Relaxed structures: B6N5P

In B6N5P, every P atom was replaced by As or Sb. Each began in the structure of B6N5P, and the atoms and the lattice relaxed within its symmetry.

B6N5Sb (P-62m), unstable to distortion according to a learned potential, relaxed in rev-vdW-DF2 (VASP):
{"group": "P-62m", "cell": {"a": 4.741, "c": 6.662}, "sites": [["B", "3f", 0, 0.6659, 0], ["B", "3g", 0, 0.5849, 0.5], ["N", "2d", "1/3", "2/3", 0.5], ["N", "3f", 0, 0.3351, 0], ["Sb", "1b", 0, 0, 0.5]]}
